Relaxed structures from a DFT study of Be on C's site in SiC (F-43m)

They can include metastable forms and reference structures, such as a clean host or a free molecule. Learned potentials proposed many of the starting structures, and made any amorphous part.

A periodic cell (BeC71Si72, charge +2), relaxed in r2SCAN:
144
Lattice="-8.7134 -6.535 6.535 -8.7134 -6.535 -6.535 8.7134 -6.535 6.535" pbc="T T T"
Si -6.395 -6.607 -4.34
C -9.804 -9.796 -3.268
C -7.626 -7.579 -3.318
C -5.407 -5.403 -3.264
Si -10.895 -8.71 -2.18
Si -6.53 -8.705 -2.193
Si -4.322 -6.544 -2.158
C -11.974 -9.809 -1.082
C -7.626 -9.787 -1.106
C -3.308 -9.787 -1.104
C -9.801 -7.621 -1.097
C -5.456 -7.605 -1.104
C -3.257 -5.442 -1.085
Si -10.859 -10.892 -0.011
Si -6.543 -10.885 -0.002
Si -2.244 -10.88 -0.028
Si -8.71 -8.706 -0.004
Si -4.377 -8.706 0
Si -0.015 -8.728 0.01
Si -6.542 -6.541 0.012
Si -2.176 -6.543 0.009
Si -4.359 -4.37 0.014
Si 0 -4.353 0.004
Si -2.21 -2.192 0.001
Si -0.173 -12.972 0.1
C -11.942 -11.992 1.081
C -7.627 -11.985 1.087
C -3.294 -11.984 1.089
C -9.792 -9.799 1.088
C -5.463 -9.795 1.092
C -1.145 -9.796 1.057
C -7.63 -7.623 1.093
C -3.284 -7.622 1.09
C 1.078 -7.621 1.08
C -5.456 -5.451 1.093
C -1.09 -5.446 1.088
C -3.288 -3.279 1.095
C 1.083 -3.257 1.091
C -1.162 -1.119 1.111
Si -0.185 -11.086 1.986
Be 2.255 -10.934 2.135
Si -10.859 -13.084 2.18
Si -6.543 -13.074 2.187
Si -2.243 -13.101 2.192
Si -12.907 -10.88 2.192
Si -8.706 -10.883 2.188
Si -4.379 -10.891 2.181
Si -10.861 -8.698 2.18
Si -6.544 -8.707 2.19
Si -2.205 -8.718 2.175
Si 2.177 -8.628 2.171
Si -4.367 -6.536 2.186
Si -0.007 -6.53 2.176
Si -2.177 -4.356 2.174
Si 2.17 -4.353 2.172
Si -0.021 -2.175 2.16
C 1.121 -9.922 3.151
C -1.08 -7.65 3.247
C -9.804 -16.34 3.276
C -11.973 -14.154 3.264
C -7.626 -14.177 3.285
C -3.307 -14.177 3.285
C -9.792 -11.983 3.272
C -5.463 -11.981 3.278
C -1.145 -12.015 3.276
C -11.94 -9.783 3.289
C -7.633 -9.776 3.296
C -3.284 -9.805 3.268
C -9.803 -7.609 3.279
C -5.46 -7.617 3.285
C 3.269 -7.62 3.27
C -3.252 -5.456 3.262
C 1.086 -5.446 3.261
C 3.261 -3.26 3.252
Si -0.015 -13.063 4.345
Si -0.008 -8.76 4.313
Si -2.162 -6.548 4.349
Si -4.327 -4.356 4.337
Si 0.002 -4.353 4.348
Si 4.334 -4.356 4.348
Si -10.894 -15.252 4.363
Si -6.53 -15.265 4.368
Si -8.71 -13.076 4.366
Si -4.376 -13.073 4.366
Si -10.861 -10.892 4.374
Si -6.544 -10.881 4.365
Si -2.204 -10.898 4.354
Si 2.177 -10.902 4.445
Si -8.724 -8.672 4.399
Si -4.366 -8.712 4.36
Si 4.355 -8.712 4.36
Si -6.552 -6.529 4.374
Si 2.169 -6.531 4.355
C -7.629 -11.979 5.45
C -1.08 -9.826 5.423
C 1.089 -7.662 5.41
C -3.246 -7.635 5.438
C 5.426 -7.628 5.445
C -5.397 -5.468 5.431
C -1.076 -5.454 5.435
C 3.252 -5.446 5.443
C -7.627 -16.389 5.493
C -9.8 -14.17 5.452
C -5.456 -14.176 5.468
C -3.284 -11.983 5.45
C 1.078 -11.992 5.451
C -9.802 -9.792 5.463
C -5.459 -9.787 5.455
C 3.269 -9.803 5.453
C -7.65 -7.532 5.54
Si -6.396 -17.413 6.464
Si -4.323 -15.232 6.529
Si -6.542 -13.061 6.532
Si -2.176 -13.063 6.53
Si -4.366 -10.886 6.536
Si -0.007 -10.896 6.543
Si -6.552 -8.697 6.542
Si -2.161 -8.724 6.525
Si 2.169 -8.717 6.542
Si -4.312 -6.548 6.523
Si 0.006 -6.55 6.523
Si 4.335 -6.538 6.535
C -3.258 -14.157 7.63
C -5.455 -11.979 7.621
C -1.091 -11.983 7.627
C -3.252 -9.81 7.616
C 1.086 -9.811 7.627
C -5.397 -7.64 7.604
C -1.076 -7.638 7.619
C 3.252 -7.63 7.627
C -5.408 -16.336 7.67
Si -4.359 -13.059 8.703
Si 0 -13.067 8.719
Si -2.178 -10.898 8.717
Si 2.17 -10.9 8.72
Si -4.327 -8.734 8.716
Si 0.002 -8.724 8.72
Si 4.335 -8.725 8.716
C -3.289 -11.978 9.794
C 1.082 -11.981 9.815
C 3.26 -9.819 9.812
Si -2.211 -13.071 10.88
Si -0.021 -10.912 10.898
C -1.164 -11.961 11.953

A periodic cell (BeC71Si72, charge +4), relaxed in r2SCAN:
144
Lattice="-8.7134 -6.535 6.535 -8.7134 -6.535 -6.535 8.7134 -6.535 6.535" pbc="T T T"
C -9.804 -7.622 -5.431
Si -6.444 -6.699 -4.263
C -9.808 -9.803 -3.264
C -7.647 -7.628 -3.264
C -5.478 -5.403 -3.299
Si -4.362 -10.894 -2.172
Si -10.893 -8.711 -2.178
Si -6.526 -8.739 -2.158
Si -4.335 -6.559 -2.154
Si -8.721 -6.54 -2.156
C -5.449 -11.979 -1.086
C -11.987 -9.81 -1.08
C -7.629 -9.803 -1.088
C -3.272 -9.801 -1.09
C -9.806 -7.625 -1.087
C -5.453 -7.617 -1.095
C -3.276 -5.439 -1.096
Si -8.712 -13.07 0.001
Si -4.369 -13.069 0.002
Si -10.869 -10.892 -0.009
Si -6.538 -10.892 0.005
Si -2.211 -10.895 -0.002
Si -8.712 -8.714 0.003
Si -4.361 -8.718 0.005
Si -0.008 -8.693 -0.004
Si -6.534 -6.545 0.022
Si -2.182 -6.537 0.001
Si -4.352 -4.361 0.016
Si -0.001 -4.364 0.001
Si -2.203 -2.204 -0.016
C -5.449 -14.157 1.093
C -11.961 -11.992 1.08
C -7.624 -11.984 1.087
C -3.274 -11.981 1.09
C -9.799 -9.805 1.088
C -5.45 -9.801 1.089
C -1.097 -9.8 1.071
C -7.627 -7.627 1.093
C -3.272 -7.623 1.086
C 1.077 -7.606 1.08
C -5.445 -5.447 1.093
C -1.099 -5.443 1.086
C -3.268 -3.266 1.098
C 1.086 -3.27 1.09
Si -4.362 -15.244 2.178
Si -10.869 -13.081 2.18
Si -6.537 -13.067 2.18
Si -2.21 -13.073 2.177
Si -12.945 -10.894 2.177
Si -8.71 -10.897 2.175
Si -4.37 -10.891 2.18
Be 2.168 -10.899 2.171
Si -10.877 -8.712 2.171
Si -6.536 -8.715 2.178
Si -2.207 -8.695 2.193
Si 2.176 -8.588 2.178
Si -8.714 -6.536 2.173
Si -4.36 -6.536 2.182
Si -0.011 -6.515 2.18
Si -2.179 -4.358 2.181
Si 2.177 -4.361 2.18
Si -0.006 -2.207 2.177
Si -0.165 -10.802 2.27
C 1.132 -9.836 3.235
C -9.808 -16.336 3.269
C -11.987 -14.152 3.262
C -7.629 -14.159 3.269
C -3.271 -14.161 3.271
C -9.799 -11.984 3.268
C -5.45 -11.982 3.271
C -1.097 -12.001 3.272
C -11.966 -9.795 3.277
C -7.62 -9.805 3.267
C -3.272 -9.804 3.268
C -9.802 -7.624 3.267
C -5.447 -7.625 3.27
C -1.082 -7.633 3.262
C 3.276 -7.61 3.278
C -3.265 -5.453 3.269
C 1.087 -5.445 3.266
C 3.266 -3.268 3.267
Si -6.526 -15.229 4.333
Si -8.729 -8.74 4.331
Si -6.54 -6.539 4.33
Si -4.338 -4.345 4.333
Si -10.893 -15.25 4.361
Si -8.712 -13.069 4.358
Si -4.361 -13.067 4.354
Si -10.877 -10.901 4.36
Si -6.536 -10.894 4.357
Si -2.207 -10.879 4.377
Si -4.362 -8.712 4.36
Si -0.021 -8.69 4.382
Si 4.357 -8.712 4.36
Si -2.175 -6.535 4.362
Si 2.174 -6.518 4.365
Si 0.001 -4.357 4.356
Si 2.177 -10.893 4.484
C -9.805 -18.502 5.449
C -7.647 -16.335 5.443
C -9.806 -14.159 5.447
C -7.627 -11.979 5.445
C -3.272 -11.986 5.448
C -9.802 -9.805 5.448
C -5.448 -9.802 5.447
C -1.082 -9.81 5.44
C -7.613 -7.623 5.449
C -3.265 -7.626 5.446
C 1.098 -7.633 5.439
C 5.441 -7.625 5.447
C -5.443 -5.467 5.443
C -1.083 -5.449 5.442
C -5.453 -14.166 5.455
C 1.078 -11.992 5.466
C 3.276 -9.794 5.462
Si -6.446 -17.337 6.373
Si -8.871 -6.691 6.38
Si -4.335 -15.226 6.513
Si -6.535 -13.05 6.527
Si -2.181 -13.071 6.535
Si -4.36 -10.89 6.535
Si -6.54 -8.742 6.533
Si -2.175 -8.71 6.537
Si -4.335 -6.541 6.531
Si -0.011 -10.892 6.556
Si 2.174 -8.707 6.554
C -3.276 -14.168 7.633
C -5.445 -11.979 7.625
C -1.098 -11.985 7.628
C -3.265 -9.803 7.619
C 1.087 -9.805 7.627
C -5.443 -7.629 7.605
C -1.084 -7.63 7.622
C -5.479 -16.371 7.669
Si -4.352 -13.056 8.711
Si -2.179 -10.891 8.714
Si 2.178 -10.892 8.711
Si -4.338 -8.739 8.727
Si 0.001 -8.715 8.714
C -3.268 -11.974 9.805
C 1.086 -11.981 9.801
C 3.266 -9.804 9.804
Si -2.203 -13.088 10.868
Si -0.007 -10.894 10.865

A periodic cell (BeC71Si72, charge -1, atomic moments summing to 0.6 μB), relaxed in r2SCAN:
144
Lattice="-8.7134 -6.535 6.535 -8.7134 -6.535 -6.535 8.7134 -6.535 6.535" pbc="T T T"
Si -8.706 -8.696 -4.356
Si -6.442 -6.565 -4.265
C -9.796 -9.798 -3.27
C -7.617 -7.657 -3.223
C -5.376 -5.441 -3.197
Si -10.886 -8.711 -2.179
Si -6.531 -8.728 -2.16
Si -8.714 -6.537 -2.174
Si -4.327 -6.54 -2.145
C -9.801 -11.978 -1.087
C -11.973 -9.799 -1.095
C -7.622 -9.817 -1.074
C -3.273 -9.801 -1.092
C -9.803 -7.625 -1.082
C -5.441 -7.63 -1.076
C -3.245 -5.446 -1.064
Si -8.714 -13.067 0.003
Si -10.895 -10.892 -0.002
Si -6.532 -10.899 0.003
Si -2.183 -10.886 -0.003
Si -8.715 -8.718 0.002
Si -4.354 -8.715 0.006
Si 0.003 -8.728 0.005
Si -6.535 -6.538 -0.001
Si -2.165 -6.536 0.012
Si -4.356 -4.36 0.006
Si -2.184 -2.185 -0.002
C -9.803 -14.154 1.092
C -5.441 -14.156 1.091
C -11.981 -11.982 1.089
C -7.623 -11.981 1.091
C -3.265 -11.982 1.091
Be 1.112 -11.975 1.113
C -9.805 -9.806 1.089
C -5.443 -9.809 1.091
C -1.131 -9.774 1.095
C -7.624 -7.628 1.089
C -3.273 -7.616 1.094
C 1.091 -7.633 1.092
C -5.452 -5.446 1.091
C -1.07 -5.447 1.092
C -3.267 -3.274 1.089
C 1.089 -3.261 1.091
C -1.114 -1.101 1.086
Si -8.714 -15.244 2.177
Si -10.896 -13.07 2.182
Si -6.533 -13.066 2.176
Si -2.179 -13.071 2.188
Si -13.069 -10.894 2.184
Si -8.716 -10.896 2.176
Si -4.353 -10.893 2.181
Si -10.894 -8.715 2.175
Si -6.533 -8.717 2.175
Si -2.192 -8.701 2.187
Si 2.175 -8.734 2.175
Si -8.711 -6.537 2.179
Si -4.357 -6.531 2.177
Si 0.006 -6.541 2.184
Si -2.163 -4.356 2.172
Si 2.174 -4.352 2.182
Si -0.101 -10.877 2.256
C -3.246 -5.446 3.248
C -11.971 -14.163 3.277
C -3.272 -14.162 3.272
C -7.623 -14.147 3.257
C -9.804 -11.981 3.268
C -5.445 -11.979 3.269
C -1.155 -11.989 3.335
C -11.976 -9.8 3.27
C -7.625 -9.81 3.258
C -3.276 -9.8 3.276
C 1.085 -9.786 3.298
C -9.805 -7.628 3.259
C -5.446 -7.628 3.26
C -1.087 -7.623 3.275
C 3.264 -7.632 3.266
C 1.092 -5.448 3.272
C 3.27 -3.275 3.273
Si -6.532 -15.236 4.341
Si -8.713 -8.719 4.347
Si -4.327 -4.355 4.329
Si -10.886 -15.251 4.361
Si -8.715 -13.071 4.357
Si -4.358 -13.069 4.361
Si -10.892 -10.893 4.361
Si -6.536 -10.889 4.357
Si -2.206 -10.888 4.389
Si 2.185 -10.893 4.358
Si -4.361 -8.71 4.36
Si 0.003 -8.708 4.371
Si 4.353 -8.719 4.356
Si -6.528 -6.537 4.354
Si -2.175 -6.534 4.357
Si 2.181 -6.54 4.358
Si 0.002 -4.356 4.357
Si 4.357 -4.362 4.355
C -7.62 -16.309 5.405
C -5.446 -14.156 5.444
C -7.625 -11.98 5.444
C 1.091 -11.98 5.448
C -9.801 -9.803 5.442
C -5.453 -9.798 5.448
C -7.628 -7.638 5.421
C -3.261 -7.628 5.443
C 5.443 -7.628 5.44
C -5.38 -5.456 5.38
C 3.272 -5.452 5.447
C -9.797 -14.163 5.451
C -3.288 -11.979 5.468
C -1.092 -9.798 5.457
C 3.27 -9.801 5.455
C 1.092 -7.616 5.459
Si -6.457 -17.413 6.434
Si -4.347 -15.241 6.532
Si -6.541 -13.075 6.534
Si -2.178 -13.067 6.539
Si -8.709 -10.886 6.535
Si -4.37 -10.889 6.545
Si 0.003 -10.889 6.535
Si -6.536 -8.697 6.543
Si -2.178 -8.711 6.54
Si 2.182 -8.712 6.54
Si -4.354 -6.54 6.532
Si 4.363 -6.537 6.535
C -5.416 -16.321 7.619
C -3.264 -14.152 7.624
C -5.462 -11.981 7.625
C -1.082 -11.982 7.625
C -3.259 -9.813 7.625
C 1.091 -9.801 7.627
C -5.402 -7.659 7.631
Si -4.371 -13.072 8.706
Si -2.176 -10.895 8.709
Si 2.179 -10.89 8.717
Si -4.34 -8.727 8.721
Si 4.362 -8.713 8.711
C -3.284 -11.984 9.782
C 1.09 -11.982 9.803
C -1.09 -9.8 9.796
C 3.274 -9.799 9.794
Si -2.203 -13.073 10.864
Si -0.003 -10.887 10.886
C -1.15 -11.968 11.92
Si -0.083 -13.07 12.988

A periodic cell (BeC71Si72, charge +1, atomic moments summing to 1.8 μB), relaxed in r2SCAN:
144
Lattice="-8.7134 -6.535 6.535 -8.7134 -6.535 -6.535 8.7134 -6.535 6.535" pbc="T T T"
Si -6.415 -6.654 -4.236
C -7.628 -7.655 -3.236
C -5.414 -5.442 -3.235
Si -8.714 -10.894 -2.174
Si -10.885 -8.708 -2.183
Si -6.527 -8.741 -2.15
Si -8.712 -6.535 -2.165
Si -4.331 -6.548 -2.151
C -9.804 -11.98 -1.087
C -11.975 -9.797 -1.096
C -7.625 -9.814 -1.077
C -3.267 -9.804 -1.088
C -9.8 -7.624 -1.087
C -5.443 -7.63 -1.082
C -3.258 -5.447 -1.078
Si -13.059 -13.069 0.002
Si -8.715 -13.064 0.006
Si -10.892 -10.89 -0.002
Si -6.534 -10.898 0.007
Si -2.189 -10.893 0.002
Si -8.713 -8.717 0.003
Si -4.354 -8.718 0.007
Si 0.002 -8.701 0.001
Si -6.536 -6.539 0.004
Si -2.171 -6.535 0.006
Si -4.362 -4.364 0
Si -2.203 -2.206 -0.013
C -9.804 -14.157 1.091
C -11.981 -11.982 1.089
C -7.624 -11.982 1.089
C -3.268 -11.981 1.089
Be 1.089 -11.983 1.089
C -9.803 -9.806 1.087
C -5.444 -9.805 1.091
C -1.119 -9.771 1.085
C -7.623 -7.628 1.09
C -3.275 -7.614 1.09
C 1.089 -7.622 1.089
C -5.452 -5.446 1.089
C -1.083 -5.445 1.089
C -3.277 -3.278 1.088
C 1.089 -3.27 1.089
C -1.12 -1.122 1.094
Si -10.892 -13.072 2.181
Si -6.534 -13.064 2.172
Si -2.19 -13.069 2.177
Si -13.059 -10.894 2.177
Si -8.715 -10.899 2.173
Si -4.356 -10.889 2.18
Si -10.893 -8.718 2.172
Si -6.534 -8.717 2.176
Si -2.203 -8.687 2.191
Si 2.177 -8.7 2.178
Si -8.712 -6.539 2.175
Si -4.362 -6.529 2.177
Si 0.001 -6.531 2.182
Si -2.173 -4.357 2.172
Si 2.177 -4.361 2.182
Si 0.002 -2.192 2.178
Si -0.118 -10.774 2.297
C -11.975 -14.166 3.274
C -3.267 -14.158 3.266
C -7.624 -14.149 3.256
C -9.803 -11.984 3.265
C -5.444 -11.979 3.265
C -1.12 -11.986 3.3
C -11.98 -9.805 3.267
C -7.623 -9.815 3.256
C -3.273 -9.796 3.274
C 1.094 -9.772 3.299
C -9.805 -7.63 3.261
C -5.447 -7.624 3.265
C -1.091 -7.617 3.273
C 3.266 -7.622 3.267
C -3.259 -5.444 3.257
C 1.089 -5.446 3.272
C -1.087 -3.269 3.267
C 3.269 -3.275 3.273
Si -6.527 -15.222 4.33
Si -8.721 -8.742 4.329
Si -6.536 -6.534 4.342
Si -4.332 -4.344 4.329
Si -10.884 -15.254 4.362
Si -8.712 -13.069 4.353
Si -4.354 -13.063 4.353
Si -10.893 -10.899 4.353
Si -6.534 -10.895 4.353
Si -2.203 -10.879 4.384
Si 2.177 -10.893 4.37
Si -4.364 -8.708 4.362
Si -0.008 -8.686 4.384
Si 4.35 -8.719 4.351
Si -2.181 -6.529 4.36
Si 2.178 -6.533 4.36
Si 4.359 -4.364 4.361
C -7.628 -16.308 5.415
C -9.8 -14.159 5.447
C -5.443 -14.153 5.44
C -7.623 -11.982 5.442
C 1.09 -11.981 5.448
C -9.804 -9.81 5.441
C -5.447 -9.805 5.447
C 3.266 -9.803 5.447
C -7.619 -7.656 5.414
C -3.268 -7.623 5.447
C 5.44 -7.63 5.44
C -5.414 -5.451 5.413
C 3.268 -5.447 5.448
C -3.276 -11.98 5.456
C -1.091 -9.797 5.453
C 1.089 -7.613 5.457
Si -6.416 -17.309 6.416
Si -8.833 -6.655 6.415
Si -4.331 -15.222 6.522
Si -6.536 -13.067 6.532
Si -2.172 -13.064 6.536
Si -8.711 -10.896 6.532
Si -4.362 -10.893 6.542
Si 0.001 -10.889 6.539
Si -6.536 -8.728 6.536
Si -2.181 -8.71 6.542
Si 2.178 -8.71 6.537
Si 4.356 -6.537 6.533
C -5.415 -16.306 7.628
C -3.258 -14.149 7.623
C -5.452 -11.982 7.625
C -1.082 -11.982 7.624
C -3.259 -9.814 7.626
C 1.089 -9.799 7.623
C -5.415 -7.657 7.621
C 3.269 -7.622 7.622
Si -4.362 -13.071 8.707
Si -2.172 -10.899 8.713
Si 2.176 -10.889 8.709
Si -4.332 -8.741 8.726
Si 0 -8.711 8.711
Si 4.358 -8.709 8.707
C -3.277 -11.983 9.792
C 1.089 -11.981 9.8
C -1.087 -9.804 9.801
C 3.269 -9.798 9.795
Si -2.203 -13.083 10.864
Si 0.002 -10.893 10.878
C -1.12 -11.977 11.949

A periodic cell (BeC71Si72, charge +3, atomic moments summing to 0.5 μB), relaxed in r2SCAN:
144
Lattice="-8.7134 -6.535 6.535 -8.7134 -6.535 -6.535 8.7134 -6.535 6.535" pbc="T T T"
Si -6.426 -6.651 -4.298
C -9.806 -9.8 -3.267
C -7.637 -7.605 -3.29
C -5.441 -5.402 -3.279
Si -10.894 -8.711 -2.181
Si -6.527 -8.723 -2.176
Si -4.328 -6.551 -2.157
C -11.98 -9.809 -1.082
C -7.627 -9.796 -1.098
C -3.287 -9.795 -1.097
C -9.804 -7.623 -1.093
C -5.454 -7.612 -1.1
C -3.266 -5.441 -1.091
Si -10.863 -10.892 -0.012
Si -6.54 -10.889 0
Si -2.223 -10.892 -0.017
Si -8.71 -8.711 -0.002
Si -4.368 -8.713 0.001
Si -0.009 -8.708 0
Si -6.537 -6.544 0.016
Si -2.178 -6.54 0.004
Si -4.355 -4.366 0.014
Si -0.001 -4.358 0.001
Si -2.205 -2.197 -0.007
C -11.951 -11.992 1.079
C -7.625 -11.985 1.086
C -3.282 -11.983 1.089
C -9.796 -9.802 1.087
C -5.456 -9.799 1.089
C -1.117 -9.8 1.061
C -7.628 -7.625 1.092
C -3.276 -7.624 1.086
C 1.078 -7.612 1.079
C -5.45 -5.45 1.092
C -1.094 -5.445 1.087
C -3.278 -3.274 1.095
C 1.085 -3.264 1.09
C -1.129 -1.108 1.104
Be 2.228 -10.918 2.147
Si -10.864 -13.082 2.179
Si -6.54 -13.071 2.182
Si -2.223 -13.088 2.179
Si -12.922 -10.887 2.184
Si -8.708 -10.89 2.18
Si -4.373 -10.892 2.179
Si -0.158 -10.918 2.154
Si -10.868 -8.704 2.175
Si -6.54 -8.712 2.183
Si -2.204 -8.707 2.183
Si 2.177 -8.605 2.173
Si -8.714 -6.534 2.178
Si -4.363 -6.537 2.183
Si -0.009 -6.521 2.177
Si -2.179 -4.357 2.177
Si 2.174 -4.357 2.174
Si -0.015 -2.191 2.168
C 1.124 -9.881 3.191
C -9.806 -16.338 3.271
C -11.98 -14.153 3.261
C -7.627 -14.168 3.276
C -3.287 -14.168 3.276
C -9.795 -11.984 3.268
C -5.456 -11.982 3.273
C -1.117 -12.01 3.272
C -11.952 -9.788 3.283
C -7.627 -9.792 3.278
C -3.277 -9.805 3.267
C -9.802 -7.616 3.271
C -5.453 -7.622 3.275
C -1.081 -7.641 3.253
C 3.273 -7.615 3.273
C -3.259 -5.455 3.266
C 1.088 -5.445 3.263
C 3.264 -3.264 3.259
Si -6.527 -15.246 4.349
Si -0.015 -8.722 4.35
Si -4.334 -4.351 4.336
Si -10.893 -15.252 4.36
Si -8.711 -13.072 4.361
Si -4.367 -13.069 4.358
Si -0.01 -13.072 4.363
Si -10.868 -10.896 4.367
Si -6.541 -10.888 4.359
Si -2.204 -10.888 4.364
Si -8.726 -8.708 4.362
Si -4.364 -8.712 4.358
Si 4.357 -8.711 4.36
Si -6.547 -6.537 4.35
Si -2.169 -6.541 4.355
Si 2.173 -6.524 4.359
Si 0.002 -4.355 4.351
Si 4.345 -4.358 4.354
Si 2.177 -10.898 4.465
C -9.803 -14.164 5.448
C -7.628 -11.979 5.446
C -3.276 -11.984 5.447
C -5.453 -9.795 5.449
C -1.081 -9.818 5.43
C -3.257 -7.629 5.441
C 1.094 -7.647 5.424
C 5.434 -7.627 5.445
C -5.425 -5.467 5.439
C -1.079 -5.452 5.437
C 3.259 -5.445 5.445
C -7.636 -16.36 5.465
C -5.453 -14.17 5.46
C 1.078 -11.992 5.458
C -9.802 -9.799 5.454
C 3.272 -9.798 5.456
C -7.633 -7.586 5.485
Si -6.426 -17.37 6.42
Si -4.328 -15.228 6.52
Si -6.537 -13.054 6.528
Si -2.178 -13.066 6.531
Si -4.363 -10.888 6.534
Si -0.008 -10.894 6.549
Si -6.547 -8.721 6.534
Si -2.169 -8.716 6.53
Si 2.173 -8.712 6.548
Si 8.571 -6.568 6.503
Si -4.326 -6.544 6.527
Si 0.004 -6.542 6.529
Si 4.341 -6.537 6.535
C -3.266 -14.162 7.63
C -5.449 -11.979 7.621
C -1.094 -11.983 7.627
C -3.26 -9.805 7.616
C 1.087 -9.808 7.626
C -5.426 -7.631 7.603
C -1.079 -7.634 7.619
C 3.259 -7.626 7.627
C -5.44 -16.348 7.668
Si -4.355 -13.057 8.706
Si -2.179 -10.894 8.714
Si 2.175 -10.897 8.715
Si -4.334 -8.735 8.72
Si 0.002 -8.72 8.716
Si 4.345 -8.717 8.713
C -3.278 -11.977 9.798
C 1.085 -11.981 9.807
C 3.264 -9.812 9.807
Si -2.205 -13.079 10.875
Si -0.015 -10.903 10.881
C -1.129 -11.966 11.963

A periodic cell (BeC35Si36, charge +4), relaxed in HSE06:
72
Lattice="0 -4.3567 8.7134 8.7134 0 4.3567 -4.3567 8.7134 0" pbc="T T T"
C -1.104 3.251 1.059
Be 2.168 2.166 2.171
Si -2.214 4.347 2.177
Si -0.01 6.509 2.169
Si 2.259 -0.18 2.259
Si -0.179 2.251 2.26
C 3.222 1.113 3.223
C 1.123 3.212 3.224
C -1.096 5.417 3.247
C 1.066 7.613 3.245
C 1.059 -1.114 3.254
C -1.111 1.05 3.257
C 3.263 5.438 3.263
Si 6.512 2.155 4.348
Si 2.144 6.509 4.334
Si -0.015 -0.024 4.359
Si 4.358 -0.031 4.356
Si -0.03 4.345 4.356
Si 4.346 4.334 4.351
Si -2.183 6.495 4.357
Si 2.169 2.159 4.471
C 3.25 -1.103 5.421
C 5.421 1.075 5.426
C -1.097 3.238 5.427
C -3.282 5.424 5.429
C 1.089 5.417 5.422
C 5.431 5.424 5.428
C 3.257 7.612 5.446
C 1.062 1.062 5.45
C 3.265 3.255 5.452
Si -0.015 -2.2 6.497
Si 2.176 -0.012 6.517
Si 6.497 -0.02 6.518
Si -0.019 2.164 6.54
Si 4.349 2.158 6.539
Si -2.192 4.337 6.497
Si 2.17 4.344 6.536
Si 0.004 6.525 6.499
Si 4.342 6.493 6.518
C 1.055 -1.109 7.609
C 5.426 -1.116 7.613
C -1.102 1.071 7.615
C 3.249 1.058 7.621
C 5.433 3.245 7.616
C -3.262 3.252 7.611
C 1.076 3.253 7.608
C -1.096 5.411 7.6
C 3.259 5.429 7.607
Si 2.255 -2.109 8.537
Si 6.542 -2.194 8.688
Si -0.017 -0.004 8.697
Si 4.354 -0.011 8.684
Si -2.195 2.137 8.698
Si 2.167 2.173 8.688
Si 6.499 2.167 8.717
Si 0.007 4.337 8.693
Si 4.341 4.338 8.695
C 5.453 -3.29 9.776
C 3.221 -1.145 9.838
C 7.612 -1.107 9.787
C 1.067 1.086 9.777
C 5.427 1.056 9.804
C -1.103 3.25 9.766
C 3.258 3.244 9.785
Si 4.469 -2.198 10.88
Si 6.539 -0.016 10.882
Si 2.163 0.098 10.876
Si 4.336 2.15 10.855
Si 2.163 4.318 10.855
C 7.613 -3.273 11.967
C 5.449 -1.1 11.978
Si 4.193 4.186 12.9

A periodic cell (BeC35Si36, charge +3, net moment 1 μB), relaxed in HSE06:
72
Lattice="0 -4.3567 8.7134 8.7134 0 4.3567 -4.3567 8.7134 0" pbc="T T T"
C -1.126 3.263 1.06
Be 2.216 2.152 2.137
Si 2.267 -0.131 2.221
Si -0.184 2.137 2.157
Si -2.217 4.347 2.172
Si -0.011 6.511 2.171
C 1.066 -1.09 3.235
C 3.245 1.12 3.237
C 1.11 3.174 3.184
C -1.101 5.418 3.245
C 1.061 7.614 3.249
C -1.137 1.048 3.277
C 3.252 5.445 3.269
Si 6.505 2.166 4.344
Si -0.035 4.32 4.332
Si -2.187 6.507 4.348
Si 2.139 6.513 4.342
Si 4.194 8.653 4.313
Si -0.021 -0.017 4.355
Si 4.356 -0.023 4.359
Si 4.339 4.347 4.353
Si 2.163 2.159 4.454
C 3.248 -1.101 5.422
C 5.42 1.08 5.433
C -1.106 3.241 5.431
C 3.257 3.258 5.448
C -3.286 5.434 5.428
C 1.076 5.405 5.409
C 5.422 5.435 5.432
C 1.063 1.06 5.454
C 3.214 7.591 5.457
Si -0.022 -2.201 6.513
Si 2.173 -0.022 6.531
Si 6.486 -0.027 6.532
Si -0.021 2.166 6.539
Si 4.343 2.163 6.538
Si -2.203 4.342 6.511
Si 2.166 4.348 6.531
Si -0.001 6.517 6.495
Si 4.329 6.509 6.518
C 1.064 -1.128 7.633
C 5.412 -1.117 7.621
C -1.104 1.079 7.62
C 3.248 1.062 7.624
C 1.079 3.254 7.609
C 5.426 3.251 7.617
C -1.086 5.41 7.589
C 3.253 5.434 7.611
C -3.29 3.294 7.653
Si 2.281 -2.139 8.586
Si 6.536 -2.19 8.694
Si -0.021 -0.01 8.704
Si 4.356 0.003 8.699
Si -2.205 2.156 8.701
Si 2.167 2.174 8.694
Si 6.497 2.169 8.717
Si 0.005 4.338 8.689
Si 4.336 4.343 8.699
C 5.446 -3.288 9.775
C 3.254 -1.11 9.841
C 7.612 -1.102 9.793
C 1.067 1.085 9.78
C 5.42 1.076 9.816
C -1.092 3.246 9.766
C 3.253 3.251 9.791
Si 4.479 -2.184 10.883
Si 6.536 -0.002 10.883
Si 2.162 0.09 10.878
Si 4.333 2.178 10.884
Si 2.16 4.326 10.864
C 7.581 -3.267 11.955
C 5.445 -1.083 11.981
